Relaxed structures: LiNbO3

Films of LiNbO3 with (11-20) faces were cut to different thicknesses. Each has the bulk's composition, and bare surfaces. The in-plane lattice was held at the bulk's, and all atoms relaxed.

The (11-20) surface of LiNbO3 (R3c), 5.2 Å film, relaxed in PBE (Quantum ESPRESSO):
20
Lattice="7.5979 -0.0001 0 -0.5092 5.5263 0 0 0 17.6133" pbc="T T F"
Li 5.222 5.056 6.387
O 6.884 0.978 6.484
O 3.249 4.772 6.458
Li 2.396 0.523 6.979
O 1.628 2.505 6.966
O 5.331 3.148 7.195
Nb 7.354 2.342 7.546
Nb 3.449 3.311 7.538
O 3.485 1.312 8.41
O -0.24 4.306 8.441
O 0.014 1.543 9.173
O 3.23 4.075 9.203
Nb 3.704 0.548 10.075
Nb 7.099 5.105 10.067
O 5.586 0.385 10.419
Li 2.141 3.286 10.634
O 1.373 5.268 10.647
O 6.63 3.741 11.129
O 3.504 2.009 11.155
Li 5.477 2.293 11.227

The (11-20) surface of LiNbO3 (R3c), 7.8 Å film, relaxed in PBE (Quantum ESPRESSO):
30
Lattice="7.5979 -0.0001 0 -0.5092 5.5263 0 0 0 20.2063" pbc="T T F"
O 6.803 1.935 6.032
O 1.937 2.366 6.845
O 3.517 4.76 6.935
Li 5.443 0.65 7.121
Li 2.17 0.25 7.366
Nb 0.075 2.717 7.356
Nb 3.474 3.169 7.796
O 5.209 2.552 7.961
O -0.014 4.55 7.964
O 3.084 1.049 8.888
O 0.157 1.612 8.896
O 4.97 5.469 9.437
O 2.791 3.679 9.507
Li 5.759 2.139 9.843
Nb 7.061 5.484 9.996
Nb 3.262 5.484 10.211
Li 1.96 2.139 10.363
O 6.59 3.679 10.699
O 1.172 5.469 10.769
O 6.883 1.049 11.319
O 3.956 1.612 11.31
O 1.41 2.552 12.245
O 3.785 4.55 12.243
Nb 7.273 3.169 12.41
Li 5.969 0.25 12.84
Nb 3.874 2.717 12.851
Li 1.644 0.65 13.085
O -0.282 4.76 13.272
O 5.736 2.365 13.362
O 3.004 1.935 14.175

The (11-20) surface of LiNbO3 (R3c), 10.4 Å film, relaxed in PBE (Quantum ESPRESSO):
40
Lattice="7.5979 -0.0001 0 -0.5092 5.5263 0 0 0 22.7993" pbc="T T F"
O 6.816 1.08 6.502
O 3.238 4.702 6.517
O 1.548 2.575 6.839
Li 5.137 5.174 6.759
Li 2.149 0.191 7.202
Nb 7.298 2.505 7.449
O 5.329 3.213 7.416
Nb 3.342 3.211 7.549
O 0.036 4.598 8.259
O 3.297 1.227 8.407
O 0.046 1.853 9.157
O 2.881 3.947 9.181
O 5.668 0.204 9.572
Nb -0.434 5.346 9.886
Nb 3.828 0.343 10.007
Li 1.778 2.504 10.277
Li 5.946 2.218 10.445
O 1.805 0.258 10.615
O 3.967 1.916 11.043
O 6.752 3.916 11.002
O 7.007 1.153 11.798
O 3.712 4.679 11.756
O 1.55 3.021 12.184
Li 5.691 4.981 12.354
Li 1.523 5.268 12.523
Nb 3.573 3.107 12.792
Nb -0.179 2.582 12.914
O 5.413 2.967 13.227
O 3.136 1.184 13.618
O -0.208 4.616 13.642
O 3.042 3.99 14.393
O 0.29 1.835 14.541
Nb 3.597 0.448 15.25
O 5.584 0.45 15.383
Nb 7.043 5.268 15.351
Li 1.895 2.955 15.598
Li 5.391 2.411 16.04
O 1.293 5.338 15.961
O 3.493 1.939 16.282
O 6.561 3.843 16.297
